Computed properties of Bi2TaNbO8 (P2)

This crystal was built from InNbO4 (P2/c) by replacing In by Bi, then replacing 50% of the Nb by Ta in an ordered pattern.

Method
Our DFT code relaxed the cell in r2SCAN, with our DFT code's soft PAW datasets, plane waves to 500 eV, Gaussian smearing of 0.02 eV. That geometry also served for G0W0@r2SCAN (VASP). A copy was also relaxed with PBEsol (our DFT code).

Computing times, on virtual CPUs of a shared AMD EPYC server
Method | k-points | One run
r2SCAN (our DFT code) | 5×4×4 | 80 s on 1 CPU
PBEsol (our DFT code) | 5×4×4 | 38 s on 1 CPU
r2SCAN (our DFT code, second run) | 5×4×4 | 42 s on 1 CPU
HSE06 (VASP) | 3×2×3 | not given
DD-r2SCANH+SOC (our DFT code) | 3×2×3 | 5 min on 2 CPUs
G0W0@r2SCAN (VASP) | 2×2×2 | not given
evGW0@r2SCAN (VASP) | 2×2×2 | not given
One run is the wall time to compute the 12-atom cell from scratch, at fixed geometry with those k-points, plus any analysis of its bands, orbitals and charges, which differs between methods. One run of DD-r2SCANH+SOC (our DFT code) leaves out the run for its permittivity.

The G0W0@r2SCAN gap is rough, as its basis and k-mesh aren't fully converged. Spin-orbit coupling is left out of the properties listed below, though the crystal holds Bi. A static permittivity above about 25 can be sensitive to the pseudopotential for Ta. Programs then differ by 10 to 40%, and two that agree can share an error.

Properties
Property | Method and value
Band gap (eV) | r2SCAN gives 2.70, G0W0@r2SCAN gives 3.41, PBEsol gives 2.39
Formation energy (eV/atom) | r2SCAN gives −2.341, PBEsol gives −2.226
Volume per atom (Å³) | r2SCAN gives 13.28, PBEsol gives 13.11
Mean static permittivity | r2SCAN gives 55.1, PBEsol gives 46.3

In r2SCAN the valence edge is mainly O p; the conduction edge is mainly Nb d. The self-consistent evGW0@r2SCAN in the program VASP gives a band gap of 3.58 eV.

Stability
At 0 K, r2SCAN finds no imaginary vibration at the zone centre.

Structure
The crystal is monoclinic (P2). Its primitive cell in fractional coordinates:
a, b, c = 5.268, 5.651, 5.385 Å; α, β, γ = 90°, 96.39°, 90°
O 0.2505 0.1007 0.1164
O 0.7485 0.9011 0.8849
O 0.7495 0.1007 0.3836
O 0.2515 0.9011 0.6151
O 0.2877 0.4269 0.5133
O 0.7137 0.5754 0.4879
O 0.7123 0.4269 0.9867
O 0.2863 0.5754 0.0121
Ta 0.5 0.6782 0.75
Nb 0.5 0.319 0.25
Bi 0 0.2155 0.75
Bi 0 0.7791 0.25